Relaxed structures from a DFT study of Gd on Ge's site in GeTe (R3m)

They can include metastable forms and reference structures, such as a clean host or a free molecule. Learned potentials proposed many of the starting structures, and made any amorphous part.

A periodic cell (GdGe24Te25, charge +1), relaxed in r2SCAN+rVV10:
50
Lattice="0 0 -10.8076 10.4285 6.0209 -3.6025 0 -12.0418 -3.6025" pbc="T T T"
Ge 8.294 -4.859 -14.439
Ge 10.382 -1.164 -14.432
Te 4.18 -2.393 -12.956
Te 6.288 1.22 -12.954
Te 0.049 -9.579 -12.94
Te 2.116 -6.021 -12.94
Te 6.248 -6.026 -12.924
Te 8.351 -2.399 -12.938
Te 8.342 4.812 -12.882
Ge 4.158 -7.258 -10.855
Ge 6.123 -3.561 -10.919
Ge 10.415 -3.618 -10.908
Ge 8.313 -0.024 -10.863
Ge 2.079 -3.622 -10.835
Ge 4.185 -0.013 -10.829
Ge 6.221 3.59 -10.841
Ge 10.37 3.593 -10.837
Te 8.305 -4.776 -9.414
Te 2.108 -8.419 -9.317
Te 0.033 -4.79 -9.315
Te 4.186 -4.805 -9.335
Te 2.169 -1.2 -9.338
Te 6.276 -1.182 -9.335
Te 4.182 2.409 -9.294
Te 8.336 2.403 -9.322
Ge 10.409 1.061 -7.318
Ge 6.228 1.202 -7.252
Ge 8.321 4.804 -7.326
Ge 2.078 -6.034 -7.243
Ge 6.233 -6.03 -7.218
Ge 4.191 -2.474 -7.232
Ge 8.335 -2.419 -7.231
Ge 2.095 1.204 -7.22
Te 0.022 -7.229 -5.75
Te 4.201 -7.213 -5.749
Te 2.106 -3.615 -5.736
Te 6.299 -3.606 -5.711
Te 0.006 0.003 -5.72
Te 4.198 0.006 -5.714
Te 8.366 0.001 -5.733
Te 6.282 3.623 -5.73
Ge 4.275 2.465 -3.783
Ge 4.136 -4.836 -3.662
Ge 2.072 -1.212 -3.703
Ge 2.082 -8.419 -3.621
Ge 6.242 -1.21 -3.638
Ge 8.328 2.385 -3.618
Te 0.017 -2.467 -2.214
Te 2.133 1.23 -2.218
Gd 0.011 -0.001 -0.404

A periodic cell (GdGe24Te25, charge -1), relaxed in r2SCAN+rVV10:
50
Lattice="0 0 -10.8076 10.4285 6.0209 -3.6025 0 -12.0418 -3.6025" pbc="T T T"
Ge 6.258 -8.403 -14.48
Ge 8.222 -4.746 -14.534
Ge 10.396 -1.23 -14.463
Ge 6.267 -1.224 -14.362
Te 0.103 -9.589 -12.975
Te 8.408 4.838 -12.996
Te 4.282 -9.557 -12.905
Te 6.291 -5.962 -12.941
Te 2.178 -5.914 -12.863
Te 8.385 -2.405 -12.927
Te 4.169 -2.308 -12.881
Te 6.355 1.239 -12.9
Ge 6.03 -3.508 -11.031
Ge 4.063 -7.279 -10.87
Ge 2.093 -3.625 -10.862
Ge 10.411 3.488 -10.94
Ge 8.248 -7.273 -10.82
Ge 4.272 -0.052 -10.811
Ge 8.366 -0.017 -10.833
Te 10.414 5.989 -9.638
Te 0.045 -4.826 -9.36
Te 4.192 -4.773 -9.354
Te 2.199 -1.152 -9.36
Te 2.104 -8.446 -9.316
Te 6.25 -8.426 -9.309
Te 8.227 -4.801 -9.339
Te 6.371 -1.176 -9.283
Te 8.404 2.407 -9.336
Ge 10.393 0.949 -7.465
Ge 4.29 -9.55 -7.287
Ge 6.284 -6.006 -7.25
Ge 4.158 -2.43 -7.283
Ge 2.143 1.222 -7.327
Ge 2.082 -5.969 -7.18
Ge 8.38 -2.409 -7.249
Ge 6.178 1.151 -7.244
Ge 0.177 -10.431 -7.125
Te 8.392 -0.011 -5.775
Te 10.37 3.474 -5.762
Te 0.08 -7.253 -5.712
Te 4.25 -7.129 -5.691
Te 2.12 -3.578 -5.745
Te 6.308 -3.567 -5.746
Te 4.178 0.03 -5.715
Te 2.494 -10.563 -5.387
Ge 8.338 2.422 -3.661
Ge 2.103 -8.319 -3.604
Ge 4.151 -4.765 -3.611
Ge 1.456 -0.701 -3.565
Gd 0.087 0.024 -0.559

A periodic cell (GdGe24Te25, charge -1), relaxed in r2SCAN+rVV10:
50
Lattice="0 0 -10.8076 10.4285 6.0209 -3.6025 0 -12.0418 -3.6025" pbc="T T T"
Ge 8.267 -4.88 -14.59
Ge 10.368 -1.097 -14.615
Te 2.127 -5.993 -12.865
Te 6.295 -6 -12.868
Te 4.225 -2.395 -12.873
Te 8.384 -2.367 -12.853
Te 6.336 1.229 -12.903
Te 0.066 -9.512 -12.848
Te 8.403 4.85 -12.783
Ge 8.234 -7.283 -11.083
Ge 2.023 -3.645 -11.058
Ge 6.171 -3.574 -11.078
Ge 8.284 -0.062 -11.087
Ge 4.125 -7.276 -11.021
Ge 10.375 -3.613 -11.032
Ge 4.176 -0.108 -10.997
Ge 10.321 3.566 -10.981
Ge 6.197 3.57 -10.947
Te 2.149 -8.38 -9.267
Te 4.225 -4.796 -9.252
Te 8.37 -4.745 -9.318
Te 2.235 -1.213 -9.264
Te 6.313 -1.188 -9.267
Te 4.229 2.438 -9.265
Te 8.383 2.425 -9.273
Te 0.048 -4.774 -9.239
Ge 8.302 -2.459 -7.468
Ge 2.069 -6.035 -7.422
Ge 6.15 -6.001 -7.414
Ge 4.245 -2.537 -7.398
Ge 6.193 1.167 -7.413
Ge 2.058 1.18 -7.322
Te 0.039 -7.201 -5.668
Te 4.228 -7.176 -5.692
Te 2.159 -3.604 -5.651
Te 0.072 0.037 -5.672
Te 4.254 0.028 -5.664
Te 8.399 0.03 -5.652
Te 6.325 3.648 -5.696
Te 6.318 -3.601 -5.631
Ge 0.002 -4.935 -3.857
Ge 4.103 -4.853 -3.898
Ge 4.185 2.415 -3.943
Ge 2.02 -8.375 -3.804
Ge 2.061 -1.265 -3.817
Ge 6.242 -1.233 -3.802
Ge 8.31 2.288 -3.803
Te 2.167 1.249 -2.164
Te 0.085 -2.424 -2.117
Gd 0.078 0.045 -0.282

A periodic cell (GdGe49Te50, charge +1), relaxed in r2SCAN+rVV10:
100
Lattice="10.4285 -6.0209 -7.205 0 12.0418 -7.205 10.4285 6.0209 7.205" pbc="T T T"
Ge 10.44 3.552 -10.87
Ge 8.328 7.152 -10.851
Ge 12.547 7.151 -10.851
Te 10.429 -1.138 -9.388
Te 8.339 2.461 -9.384
Te 12.524 2.461 -9.386
Te 6.248 6.059 -9.371
Te 10.432 6.066 -9.374
Te 14.615 6.059 -9.37
Te 4.184 9.687 -9.386
Te 8.339 9.682 -9.364
Te 12.525 9.683 -9.364
Te 16.676 9.684 -9.384
Ge 10.437 1.153 -7.259
Ge 8.381 4.762 -7.271
Ge 12.489 4.763 -7.271
Ge 10.436 8.321 -7.27
Ge 6.282 8.366 -7.257
Ge 14.59 8.365 -7.259
Ge 4.196 11.968 -7.219
Ge 8.348 11.968 -7.243
Ge 12.523 11.97 -7.246
Ge 16.669 11.968 -7.219
Te 10.429 -3.48 -5.802
Te 8.343 0.077 -5.774
Te 12.519 0.074 -5.772
Te 6.254 3.666 -5.779
Te 10.431 3.664 -5.786
Te 14.607 3.668 -5.78
Te 4.18 7.272 -5.785
Te 8.35 7.256 -5.787
Te 12.512 7.255 -5.787
Te 16.68 7.274 -5.785
Te 10.432 10.847 -5.777
Te 6.267 10.879 -5.762
Te 14.591 10.877 -5.762
Te 2.087 10.89 -5.747
Te 18.763 10.886 -5.74
Ge 4.34 2.429 -3.756
Ge 16.53 2.431 -3.759
Ge 6.282 -1.267 -3.651
Ge 14.594 -1.27 -3.652
Ge 2.097 5.973 -3.657
Ge 18.776 5.976 -3.658
Ge 4.188 9.579 -3.661
Ge 16.682 9.578 -3.656
Ge 10.436 13.036 -3.75
Ge 6.265 13.186 -3.66
Ge 14.608 13.19 -3.662
Ge 10.437 -1.203 -3.593
Ge 8.367 2.378 -3.618
Ge 12.502 2.377 -3.619
Ge 6.279 6.001 -3.628
Ge 10.434 5.971 -3.639
Ge 14.593 6.002 -3.631
Ge 8.342 9.559 -3.635
Ge 12.53 9.557 -3.634
Te 10.428 15.652 -2.25
Te 2.144 1.281 -2.246
Te 6.281 1.273 -2.172
Te 14.58 1.274 -2.176
Te 18.712 1.28 -2.243
Te 4.194 4.884 -2.192
Te 8.349 4.877 -2.162
Te 12.513 4.877 -2.166
Te 16.667 4.884 -2.192
Te 10.43 8.475 -2.16
Te 8.349 12.072 -2.199
Te 12.515 12.07 -2.199
Te 10.43 1.276 -2.14
Te 6.253 8.479 -2.144
Te 14.607 8.477 -2.143
Ge 6.247 3.555 -0.055
Ge 14.625 3.554 -0.056
Ge 4.178 7.186 -0.052
Ge 16.695 7.189 -0.055
Ge 10.438 10.786 -0.056
Ge 2.105 3.629 -0.034
Ge 10.438 3.569 -0.026
Ge 18.767 3.629 -0.036
Ge 8.342 7.179 -0.037
Ge 12.527 7.179 -0.037
Ge 6.266 10.781 -0.045
Ge 14.607 10.777 -0.045
Ge 8.335 14.396 -0.033
Ge 12.537 14.399 -0.03
Te 4.169 2.472 1.438
Te 8.327 2.463 1.419
Te 12.536 2.463 1.421
Te 16.694 2.47 1.436
Te 6.248 6.089 1.436
Te 10.429 6.083 1.436
Te 14.612 6.09 1.436
Te 8.357 9.687 1.433
Te 12.504 9.685 1.434
Te 10.43 13.302 1.431
Ge 8.311 4.741 3.511
Ge 12.559 4.745 3.51
Ge 10.434 8.387 3.527
Gd 10.422 6.09 6.765

A periodic cell (GdGe49Te50, charge +1), relaxed in r2SCAN+rVV10:
100
Lattice="10.4285 -6.0209 -7.205 0 12.0418 -7.205 10.4285 6.0209 7.205" pbc="T T T"
Ge 10.434 3.602 -10.86
Ge 8.34 7.232 -10.849
Ge 12.525 7.229 -10.848
Te 10.432 -1.198 -9.393
Te 8.349 2.408 -9.385
Te 12.52 2.41 -9.385
Te 6.256 6.018 -9.382
Te 10.431 6.023 -9.38
Te 14.61 6.018 -9.379
Te 4.182 9.631 -9.396
Te 8.345 9.646 -9.382
Te 12.519 9.645 -9.381
Te 16.684 9.631 -9.392
Ge 10.433 1.215 -7.253
Ge 8.371 4.83 -7.262
Ge 12.495 4.83 -7.265
Ge 6.268 8.423 -7.253
Ge 10.433 8.386 -7.262
Ge 14.597 8.425 -7.255
Ge 2.116 8.419 -7.225
Ge 4.203 12.023 -7.225
Te 10.433 -3.581 -5.789
Te 8.344 0.022 -5.778
Te 12.522 0.022 -5.777
Te 6.263 3.622 -5.786
Te 10.435 3.62 -5.791
Te 14.603 3.622 -5.787
Te 4.189 7.22 -5.778
Te 8.353 7.218 -5.792
Te 12.515 7.218 -5.792
Te 16.679 7.223 -5.78
Te 2.116 10.825 -5.774
Te 6.276 10.827 -5.774
Te 10.434 10.828 -5.784
Te 14.592 10.829 -5.777
Te 18.743 10.824 -5.769
Ge 4.318 2.494 -3.738
Ge 16.547 2.495 -3.739
Ge 10.434 13.067 -3.743
Ge 6.27 -1.198 -3.65
Ge 10.432 -1.175 -3.641
Ge 14.597 -1.2 -3.648
Ge 8.37 2.426 -3.624
Ge 12.497 2.426 -3.624
Ge 2.09 6.028 -3.647
Ge 6.279 6.041 -3.622
Ge 10.434 6.03 -3.626
Ge 14.589 6.038 -3.626
Ge 18.774 6.026 -3.648
Ge 4.195 9.622 -3.638
Ge 8.341 9.611 -3.625
Ge 12.525 9.613 -3.627
Ge 16.67 9.622 -3.637
Ge 6.253 13.239 -3.645
Ge 14.613 13.239 -3.649
Te 2.144 1.238 -2.245
Te 6.278 1.223 -2.189
Te 10.434 1.216 -2.152
Te 14.587 1.222 -2.19
Te 18.721 1.236 -2.248
Te 4.197 4.832 -2.19
Te 8.356 4.83 -2.161
Te 12.514 4.828 -2.161
Te 16.669 4.831 -2.189
Te 10.434 8.431 -2.161
Te 14.596 8.428 -2.151
Te 8.351 12.017 -2.194
Te 12.519 12.018 -2.192
Te 10.43 15.578 -2.249
Te 6.268 8.431 -2.148
Ge 8.35 -0.004 -0.032
Ge 12.516 -0.002 -0.035
Ge 16.662 -0.015 -0.023
Ge 2.091 3.649 -0.023
Ge 6.253 3.613 -0.04
Ge 10.433 3.615 -0.037
Ge 14.611 3.611 -0.043
Ge 18.773 3.645 -0.024
Ge 4.181 7.231 -0.04
Ge 8.353 7.231 -0.037
Ge 12.511 7.231 -0.038
Ge 16.684 7.232 -0.04
Ge 6.265 10.842 -0.042
Ge 14.602 10.841 -0.042
Ge 10.433 10.853 -0.047
Ge 8.324 14.44 -0.022
Te 4.175 2.41 1.433
Te 8.346 2.415 1.423
Te 12.52 2.417 1.423
Te 16.689 2.411 1.431
Te 6.269 6.023 1.423
Te 10.432 6.021 1.422
Te 14.596 6.021 1.423
Te 8.357 9.643 1.423
Te 12.509 9.643 1.423
Te 10.434 13.25 1.43
Ge 8.321 4.798 3.528
Ge 12.541 4.8 3.531
Ge 10.432 8.458 3.522
Gd 10.432 6.008 6.757

A periodic cell (GdGe24Te25, charge +1), relaxed in HSE06:
50
Lattice="0 0 -10.8076 10.4285 6.0209 -3.6025 0 -12.0418 -3.6025" pbc="T T T"
Ge 8.302 -4.859 -14.437
Ge 10.39 -1.174 -14.432
Te 4.177 -2.396 -12.959
Te 6.285 1.217 -12.958
Te 0.047 -9.584 -12.945
Te 2.117 -6.022 -12.943
Te 6.25 -6.022 -12.935
Te 8.35 -2.401 -12.947
Te 8.342 4.811 -12.89
Ge 6.116 -3.555 -10.918
Ge 10.416 -3.626 -10.903
Ge 8.316 -0.025 -10.861
Ge 4.159 -7.259 -10.848
Ge 2.084 -3.616 -10.819
Ge 4.181 -0.018 -10.814
Ge 6.228 3.592 -10.833
Ge 10.371 3.592 -10.836
Te 8.301 -4.778 -9.422
Te 2.111 -8.424 -9.32
Te 0.028 -4.795 -9.323
Te 4.188 -4.808 -9.34
Te 2.151 -1.192 -9.346
Te 6.28 -1.184 -9.34
Te 4.181 2.413 -9.303
Te 8.342 2.398 -9.33
Ge 10.413 1.048 -7.317
Ge 8.327 4.806 -7.327
Ge 2.075 -6.032 -7.236
Ge 6.239 -6.034 -7.206
Ge 4.182 -2.465 -7.229
Ge 8.345 -2.419 -7.219
Ge 2.094 1.207 -7.221
Ge 6.226 1.206 -7.245
Te 0.015 -7.231 -5.758
Te 4.2 -7.214 -5.754
Te 2.098 -3.612 -5.745
Te 6.296 -3.605 -5.72
Te 0.009 -0.001 -5.727
Te 4.192 0.013 -5.722
Te 8.365 -0.001 -5.739
Te 6.282 3.625 -5.742
Ge 4.29 2.472 -3.78
Ge 4.135 -4.831 -3.658
Ge 2.073 -1.212 -3.7
Ge 2.076 -8.421 -3.611
Ge 6.242 -1.211 -3.635
Ge 8.324 2.393 -3.606
Te 0.016 -2.468 -2.219
Te 2.135 1.228 -2.223
Gd 0.011 0.007 -0.367

A periodic cell (GdGe24Te25, charge -1), relaxed in HSE06:
50
Lattice="0 0 -10.8076 10.4285 6.0209 -3.6025 0 -12.0418 -3.6025" pbc="T T T"
Ge 6.263 -8.403 -14.475
Ge 8.232 -4.756 -14.533
Ge 10.401 -1.22 -14.462
Ge 6.276 -1.225 -14.367
Te 0.108 -9.578 -12.987
Te 8.419 4.848 -13.002
Te 4.268 -9.559 -12.916
Te 6.293 -5.963 -12.942
Te 2.162 -5.918 -12.872
Te 8.382 -2.403 -12.944
Te 4.185 -2.313 -12.885
Te 6.354 1.23 -12.901
Ge 6.026 -3.506 -11.021
Ge 4.074 -7.276 -10.865
Ge 2.091 -3.609 -10.85
Ge 10.417 3.486 -10.946
Ge 8.268 -7.26 -10.81
Ge 4.272 -0.051 -10.802
Ge 8.377 -0.011 -10.816
Te 10.406 5.981 -9.657
Te 0.041 -4.826 -9.365
Te 4.179 -4.773 -9.363
Te 2.196 -1.144 -9.365
Te 2.106 -8.455 -9.333
Te 8.224 -4.816 -9.336
Te 6.379 -1.179 -9.284
Te 8.405 2.42 -9.342
Ge 10.395 0.96 -7.456
Ge 4.293 -9.55 -7.263
Ge 4.161 -2.426 -7.278
Ge 2.139 1.218 -7.323
Ge 2.075 -5.975 -7.177
Ge 6.28 -6.016 -7.237
Ge 8.378 -2.416 -7.246
Ge 6.173 1.157 -7.247
Ge 0.164 -10.438 -7.124
Te 2.118 -3.573 -5.753
Te 6.298 -3.574 -5.753
Te 8.389 -0.02 -5.784
Te 10.367 3.499 -5.755
Te 0.076 -7.248 -5.702
Te 4.242 -7.136 -5.694
Te 4.169 0.025 -5.717
Te 6.26 3.614 -5.716
Te 2.483 -10.581 -5.389
Ge 2.111 -8.322 -3.608
Ge 4.16 -4.772 -3.597
Ge 1.453 -0.7 -3.568
Ge 8.339 2.423 -3.642
Gd 0.089 0.026 -0.564

A periodic cell (GdGe24Te25, net moment 1 μB), relaxed in HSE06:
50
Lattice="0 0 -10.8076 10.4285 6.0209 -3.6025 0 -12.0418 -3.6025" pbc="T T T"
Ge 10.385 -1.152 -14.469
Ge 8.294 -4.849 -14.439
Ge 8.335 2.369 -14.407
Te 6.278 1.197 -12.958
Te 0.034 -9.581 -12.942
Te 2.093 -6.024 -12.917
Te 6.239 -6.028 -12.928
Te 4.169 -2.416 -12.927
Te 8.32 -2.413 -12.91
Te 8.336 4.802 -12.881
Ge 6.118 -3.532 -10.961
Ge 2.128 -3.619 -10.865
Ge 10.416 -3.614 -10.902
Ge 8.344 -0.028 -10.901
Ge 4.155 -7.249 -10.849
Ge 4.194 -0.04 -10.812
Ge 6.226 3.585 -10.83
Ge 10.386 3.574 -10.839
Te 8.3 -4.784 -9.415
Te 2.099 -8.423 -9.32
Te 0.015 -4.816 -9.292
Te 4.163 -4.824 -9.294
Te 2.154 -1.217 -9.335
Te 6.262 -1.211 -9.308
Te 4.178 2.401 -9.294
Te 8.335 2.382 -9.324
Ge 2.102 -6.001 -7.288
Ge 4.204 -2.48 -7.271
Ge 8.362 -2.38 -7.256
Ge 8.338 4.805 -7.325
Ge 6.228 -6.021 -7.202
Ge 2.103 1.205 -7.215
Ge 6.24 1.189 -7.249
Te 4.186 -7.216 -5.756
Te 0.002 -7.235 -5.728
Te 2.076 -3.644 -5.7
Te 6.276 -3.612 -5.694
Te 0.005 -0.008 -5.72
Te 4.19 -0.008 -5.716
Te 8.339 -0.018 -5.686
Te 6.275 3.612 -5.737
Ge 0.01 -4.983 -3.763
Ge 4.288 2.467 -3.793
Ge 4.15 -4.811 -3.69
Ge 2.089 -1.225 -3.7
Ge 6.29 -1.208 -3.692
Ge 2.071 -8.404 -3.607
Te 0.014 -2.477 -2.21
Te 2.123 1.216 -2.214
Gd 0.001 -0.01 -0.39

A periodic cell (GdGe24Te25, charge +1), relaxed in DD-RSH-CAM:
50
Lattice="0 0 -10.8076 10.4285 6.0209 -3.6025 0 -12.0418 -3.6025" pbc="T T T"
Ge 8.299 -4.86 -14.449
Ge 10.389 -1.173 -14.446
Te 0.047 -9.585 -12.924
Te 2.117 -6.019 -12.928
Te 6.247 -6.024 -12.921
Te 4.172 -2.393 -12.948
Te 8.35 -2.402 -12.935
Te 6.283 1.217 -12.944
Te 8.346 4.814 -12.863
Ge 4.16 -7.258 -10.864
Ge 6.116 -3.554 -10.936
Ge 10.418 -3.629 -10.919
Ge 8.315 -0.026 -10.877
Ge 2.083 -3.612 -10.831
Ge 4.178 -0.02 -10.827
Ge 6.229 3.592 -10.848
Ge 10.369 3.59 -10.849
Te 8.287 -4.769 -9.413
Te 2.111 -8.423 -9.307
Te 0.029 -4.794 -9.31
Te 4.19 -4.81 -9.326
Te 2.151 -1.192 -9.324
Te 6.282 -1.184 -9.325
Te 4.182 2.413 -9.289
Te 8.339 2.396 -9.317
Ge 2.076 -6.034 -7.251
Ge 10.414 1.047 -7.335
Ge 6.227 1.207 -7.261
Ge 8.332 4.808 -7.344
Ge 6.24 -6.035 -7.218
Ge 4.182 -2.466 -7.244
Ge 8.348 -2.422 -7.231
Ge 2.096 1.208 -7.235
Te 0.015 -7.237 -5.747
Te 4.199 -7.216 -5.74
Te 2.096 -3.612 -5.733
Te 6.297 -3.604 -5.706
Te 0.011 0 -5.717
Te 4.192 0.012 -5.708
Te 8.364 0.003 -5.725
Te 6.289 3.629 -5.729
Ge 4.291 2.473 -3.803
Ge 4.134 -4.831 -3.674
Ge 2.071 -1.209 -3.715
Ge 2.073 -8.422 -3.623
Ge 6.241 -1.209 -3.649
Ge 8.323 2.394 -3.618
Te 0.016 -2.485 -2.209
Te 2.148 1.235 -2.217
Gd 0.01 0.006 -0.352

A periodic cell (GdGe24Te25, charge -1), relaxed in DD-RSH-CAM:
50
Lattice="0 0 -10.8076 10.4285 6.0209 -3.6025 0 -12.0418 -3.6025" pbc="T T T"
Ge 6.269 -8.4 -14.494
Ge 8.229 -4.755 -14.542
Ge 10.4 -1.225 -14.477
Ge 6.275 -1.223 -14.379
Te 0.109 -9.583 -12.965
Te 8.426 4.853 -12.983
Te 4.27 -9.559 -12.907
Te 6.289 -5.964 -12.927
Te 2.163 -5.915 -12.856
Te 8.384 -2.406 -12.928
Te 4.161 -2.305 -12.888
Te 6.349 1.23 -12.887
Ge 6.025 -3.505 -11.038
Ge 10.415 3.484 -10.953
Ge 4.071 -7.275 -10.874
Ge 2.092 -3.603 -10.859
Ge 8.277 -7.255 -10.832
Ge 4.275 -0.056 -10.812
Ge 8.374 -0.012 -10.84
Te 10.412 5.986 -9.639
Te 0.043 -4.828 -9.35
Te 2.102 -8.456 -9.316
Te 6.271 -8.42 -9.308
Te 4.184 -4.777 -9.345
Te 8.195 -4.8 -9.327
Te 6.383 -1.179 -9.268
Te 2.192 -1.14 -9.343
Te 8.4 2.416 -9.327
Ge 10.396 0.958 -7.473
Ge 4.296 -9.549 -7.302
Ge 4.158 -2.423 -7.294
Ge 8.383 -2.417 -7.255
Ge 2.146 1.223 -7.333
Ge 6.17 1.155 -7.255
Ge 2.077 -5.976 -7.19
Ge 6.279 -6.015 -7.249
Ge 0.162 -10.424 -7.125
Te 8.389 -0.014 -5.767
Te 0.071 -7.274 -5.705
Te 4.239 -7.141 -5.68
Te 2.117 -3.571 -5.739
Te 6.297 -3.57 -5.739
Te 4.166 0.022 -5.7
Te 10.367 3.466 -5.746
Te 2.503 -10.57 -5.39
Ge 8.34 2.422 -3.654
Ge 2.107 -8.314 -3.617
Ge 4.158 -4.774 -3.621
Ge 1.468 -0.709 -3.566
Gd 0.091 0.026 -0.566

A periodic cell (GdGe24Te25, net moment 1 μB), relaxed in DD-RSH-CAM:
50
Lattice="0 0 -10.8076 10.4285 6.0209 -3.6025 0 -12.0418 -3.6025" pbc="T T T"
Ge 8.292 -4.848 -14.456
Ge 10.388 -1.142 -14.479
Te 0.034 -9.567 -12.909
Te 2.095 -6.028 -12.899
Te 6.237 -6.029 -12.908
Te 4.165 -2.412 -12.916
Te 8.326 -2.411 -12.9
Te 6.281 1.2 -12.937
Te 8.328 4.797 -12.842
Ge 6.13 -3.539 -10.97
Ge 4.157 -7.25 -10.875
Ge 2.111 -3.619 -10.886
Ge 10.416 -3.617 -10.921
Ge 8.337 -0.026 -10.918
Ge 10.386 3.573 -10.858
Ge 4.194 -0.038 -10.843
Ge 6.221 3.582 -10.841
Te 8.285 -4.775 -9.398
Te 2.099 -8.423 -9.298
Te 0.015 -4.81 -9.273
Te 4.167 -4.822 -9.286
Te 2.165 -1.224 -9.303
Te 6.261 -1.208 -9.292
Te 4.17 2.398 -9.277
Te 8.334 2.382 -9.303
Ge 2.099 -6.01 -7.296
Ge 4.214 -2.482 -7.281
Ge 8.356 -2.397 -7.279
Ge 6.241 1.192 -7.277
Ge 8.34 4.808 -7.34
Ge 6.228 -6.018 -7.231
Ge 2.104 1.206 -7.227
Te 0.002 -7.243 -5.715
Te 4.19 -7.216 -5.735
Te 2.08 -3.639 -5.692
Te 6.281 -3.616 -5.673
Te 0.005 -0.009 -5.706
Te 4.191 -0.008 -5.695
Te 8.344 -0.016 -5.68
Te 6.283 3.617 -5.726
Ge 0.01 -4.971 -3.772
Ge 4.283 2.463 -3.817
Ge 4.147 -4.818 -3.71
Ge 2.087 -1.222 -3.721
Ge 6.28 -1.205 -3.699
Ge 2.07 -8.405 -3.636
Ge 8.338 2.369 -3.63
Te 0.013 -2.496 -2.195
Te 2.139 1.225 -2.215
Gd 0 -0.009 -0.376
